Relaxed structures: K2PdNiH6

In K2PdNiH6, one Ni atom in 6 was replaced by Al, Fe or Cu. All runs used one cell of 60 atoms, in which the atoms and the lattice relaxed.

K2PdNiH6 (P-3m1), relaxed in PBEsol:
{"group": "P-3m1", "cell": {"a": 5.591, "c": 4.945}, "sites": [["H", "6i", 0.1241, 0.2483, 0.7824], ["K", "2d", "1/3", "2/3", 0.2401], ["Ni", "1a", 0, 0, 0], ["Pd", "1b", 0, 0, 0.5]]}

K2PdNiH6 (P-3m1), relaxed in HISS:
{"group": "P-3m1", "cell": {"a": 5.619, "c": 5.045}, "sites": [["H", "6i", 0.1225, 0.2451, 0.8066], ["K", "2d", "1/3", "2/3", 0.2375], ["Ni", "1a", 0, 0, 0], ["Pd", "1b", 0, 0, 0.5]]}

Al substituting for Ni in K2PdNiH6 (P-3m1), 1 in 6, spin-polarized, relaxed in r2SCAN:
{"group": "P-31m", "cell": {"a": 9.763, "c": 9.904}, "sites": [["Al", "1a", 0, 0, 0], ["H", "6k", 0, 0.1238, 0.3967], ["H", "6k", 0, 0.1468, 0.8841], ["H", "12l", 0.2091, 0.5427, 0.3966], ["H", "12l", 0.2097, 0.5421, 0.8968], ["K", "6k", 0, 0.3311, 0.6221], ["K", "6k", 0, 0.3388, 0.1235], ["Ni", "1b", 0, 0, 0.5], ["Ni", "2c", "1/3", "2/3", 0], ["Ni", "2d", "1/3", "2/3", 0.5], ["Pd", "2e", 0, 0, 0.2419], ["Pd", "4h", "1/3", "2/3", 0.2501]]}

Al substituting for Ni in K2PdNiH6 (P-3m1), 1 in 6, spin-polarized, relaxed in PBEsol:
{"group": "P-31m", "cell": {"a": 9.726, "c": 9.842}, "sites": [["Al", "1a", 0, 0, 0], ["H", "6k", 0, 0.124, 0.394], ["H", "6k", 0, 0.1478, 0.8799], ["H", "12l", 0.2091, 0.5432, 0.3924], ["H", "12l", 0.2098, 0.5422, 0.8925], ["K", "6k", 0, 0.3299, 0.621], ["K", "6k", 0, 0.3383, 0.1234], ["Ni", "1b", 0, 0, 0.5], ["Ni", "2c", "1/3", "2/3", 0], ["Ni", "2d", "1/3", "2/3", 0.5], ["Pd", "2e", 0, 0, 0.2414], ["Pd", "4h", "1/3", "2/3", 0.25]]}

Al substituting for Ni in K2PdNiH6 (P-3m1), 1 in 6, spin-polarized, relaxed in HSE06:
{"group": "P-31m", "cell": {"a": 9.839, "c": 9.978}, "sites": [["Al", "1a", 0, 0, 0], ["H", "6k", 0, 0.121, 0.3961], ["H", "6k", 0, 0.1449, 0.8845], ["H", "12l", 0.211, 0.5443, 0.4], ["H", "12l", 0.2114, 0.544, 0.9001], ["K", "6k", 0, 0.3328, 0.6204], ["K", "6k", 0, 0.3396, 0.1207], ["Ni", "1b", 0, 0, 0.5], ["Ni", "2c", "1/3", "2/3", 0], ["Ni", "2d", "1/3", "2/3", 0.5], ["Pd", "2e", 0, 0, 0.242], ["Pd", "4h", "1/3", "2/3", 0.2501]]}

Al substituting for Ni in K2PdNiH6 (P-3m1), 1 in 6, spin-polarized, relaxed in HISS:
{"group": "P-31m", "cell": {"a": 9.79, "c": 9.99}, "sites": [["Al", "1a", 0, 0, 0], ["H", "6k", 0, 0.1209, 0.3966], ["H", "6k", 0, 0.1448, 0.8859], ["H", "12l", 0.2111, 0.5444, 0.4025], ["H", "12l", 0.2115, 0.5441, 0.9026], ["K", "6k", 0, 0.3331, 0.6208], ["K", "6k", 0, 0.3394, 0.1205], ["Ni", "1b", 0, 0, 0.5], ["Ni", "2c", "1/3", "2/3", 0], ["Ni", "2d", "1/3", "2/3", 0.5], ["Pd", "2e", 0, 0, 0.2426], ["Pd", "4h", "1/3", "2/3", 0.2501]]}

Fe substituting for Ni in K2PdNiH6 (P-3m1), 1 in 6, spin-polarized, relaxed in r2SCAN:
{"group": "P-31m", "cell": {"a": 9.73, "c": 9.957}, "sites": [["Fe", "1a", 0, 0, 0], ["H", "6k", 0, 0.1237, 0.6049], ["H", "6k", 0, 0.1313, 0.1058], ["H", "12l", 0.2092, 0.5426, 0.1033], ["H", "12l", 0.2092, 0.5424, 0.6034], ["K", "6k", 0, 0.333, 0.3782], ["K", "6k", 0, 0.334, 0.8793], ["Ni", "1b", 0, 0, 0.5], ["Ni", "2c", "1/3", "2/3", 0], ["Ni", "2d", "1/3", "2/3", 0.5], ["Pd", "2e", 0, 0, 0.2499], ["Pd", "4h", "1/3", "2/3", 0.25]]}

Fe substituting for Ni in K2PdNiH6 (P-3m1), 1 in 6, spin-polarized, relaxed in PBEsol:
{"group": "P-31m", "cell": {"a": 9.69, "c": 9.887}, "sites": [["Fe", "1a", 0, 0, 0], ["H", "6k", 0, 0.1223, 0.3895], ["H", "6k", 0, 0.1313, 0.894], ["H", "12l", 0.2092, 0.5431, 0.8913], ["H", "12l", 0.2093, 0.5428, 0.3912], ["K", "6k", 0, 0.331, 0.1178], ["K", "6k", 0, 0.3324, 0.6224], ["Ni", "1b", 0, 0, 0.5], ["Ni", "2c", "1/3", "2/3", 0], ["Ni", "2d", "1/3", "2/3", 0.5], ["Pd", "2e", 0, 0, 0.2489], ["Pd", "4h", "1/3", "2/3", 0.25]]}

Fe substituting for Ni in K2PdNiH6 (P-3m1), 1 in 6, spin-polarized, relaxed in HSE06:
{"group": "P-31m", "cell": {"a": 9.811, "c": 10.07}, "sites": [["Fe", "1a", 0, 0, 0], ["H", "6k", 0, 0.1223, 0.5993], ["H", "6k", 0, 0.1295, 0.106], ["H", "12l", 0.211, 0.5443, 0.5995], ["H", "12l", 0.2111, 0.5442, 0.0994], ["K", "6k", 0, 0.3334, 0.3811], ["K", "6k", 0, 0.336, 0.8805], ["Ni", "1b", 0, 0, 0.5], ["Ni", "2c", "1/3", "2/3", 0], ["Ni", "2d", "1/3", "2/3", 0.5], ["Pd", "2e", 0, 0, 0.2506], ["Pd", "4h", "1/3", "2/3", 0.25]]}

Fe substituting for Ni in K2PdNiH6 (P-3m1), 1 in 6, spin-polarized, relaxed in HISS:
{"group": "P-31m", "cell": {"a": 9.779, "c": 10.044}, "sites": [["Fe", "1a", 0, 0, 0], ["H", "6k", 0, 0.1249, 0.6137], ["H", "6k", 0, 0.1366, 0.1266], ["H", "12l", 0.2113, 0.5444, 0.5972], ["H", "12l", 0.2115, 0.5443, 0.097], ["K", "6k", 0, 0.3342, 0.3793], ["K", "6k", 0, 0.3376, 0.8788], ["Ni", "1b", 0, 0, 0.5], ["Ni", "2c", "1/3", "2/3", 0], ["Ni", "2d", "1/3", "2/3", 0.5], ["Pd", "2e", 0, 0, 0.2516], ["Pd", "4h", "1/3", "2/3", 0.2501]]}

Cu substituting for Ni in K2PdNiH6 (P-3m1), 1 in 6, relaxed in r2SCAN:
{"group": "P-31m", "cell": {"a": 9.746, "c": 9.925}, "sites": [["Cu", "1a", 0, 0, 0], ["H", "6k", 0, 0.1233, 0.3879], ["H", "6k", 0, 0.1307, 0.876], ["H", "12l", 0.2092, 0.5423, 0.3967], ["H", "12l", 0.2094, 0.5421, 0.8968], ["K", "6k", 0, 0.3338, 0.6215], ["K", "6k", 0, 0.3364, 0.1217], ["Ni", "1b", 0, 0, 0.5], ["Ni", "2c", "1/3", "2/3", 0], ["Ni", "2d", "1/3", "2/3", 0.5], ["Pd", "2e", 0, 0, 0.2484], ["Pd", "4h", "1/3", "2/3", 0.25]]}

Cu substituting for Ni in K2PdNiH6 (P-3m1), 1 in 6, relaxed in PBEsol:
{"group": "P-31m", "cell": {"a": 9.71, "c": 9.875}, "sites": [["Cu", "1a", 0, 0, 0], ["H", "6k", 0, 0.1234, 0.3859], ["H", "6k", 0, 0.1304, 0.8756], ["H", "12l", 0.2093, 0.5425, 0.3926], ["H", "12l", 0.2096, 0.5422, 0.8926], ["K", "6k", 0, 0.3338, 0.6206], ["K", "6k", 0, 0.3367, 0.1215], ["Ni", "1b", 0, 0, 0.5], ["Ni", "2c", "1/3", "2/3", 0], ["Ni", "2d", "1/3", "2/3", 0.5], ["Pd", "2e", 0, 0, 0.2485], ["Pd", "4h", "1/3", "2/3", 0.25]]}

Cu substituting for Ni in K2PdNiH6 (P-3m1), 1 in 6, relaxed in HSE06:
{"group": "P-31m", "cell": {"a": 9.835, "c": 9.998}, "sites": [["Cu", "1a", 0, 0, 0], ["H", "6k", 0, 0.1198, 0.384], ["H", "6k", 0, 0.1308, 0.8684], ["H", "12l", 0.2113, 0.5442, 0.3999], ["H", "12l", 0.2113, 0.5442, 0.9], ["K", "6k", 0, 0.335, 0.6211], ["K", "6k", 0, 0.337, 0.1199], ["Ni", "1b", 0, 0, 0.5], ["Ni", "2c", "1/3", "2/3", 0], ["Ni", "2d", "1/3", "2/3", 0.5], ["Pd", "2e", 0, 0, 0.2489], ["Pd", "4h", "1/3", "2/3", 0.25]]}

Cu substituting for Ni in K2PdNiH6 (P-3m1), 1 in 6, relaxed in HISS:
{"group": "P-31m", "cell": {"a": 9.792, "c": 10.005}, "sites": [["Cu", "1a", 0, 0, 0], ["H", "6k", 0, 0.1189, 0.6171], ["H", "6k", 0, 0.1313, 0.1336], ["H", "12l", 0.2114, 0.5444, 0.5975], ["H", "12l", 0.2115, 0.5442, 0.0974], ["K", "6k", 0, 0.3356, 0.3783], ["K", "6k", 0, 0.3373, 0.8798], ["Ni", "1b", 0, 0, 0.5], ["Ni", "2c", "1/3", "2/3", 0], ["Ni", "2d", "1/3", "2/3", 0.5], ["Pd", "2e", 0, 0, 0.2491], ["Pd", "4h", "1/3", "2/3", 0.25]]}
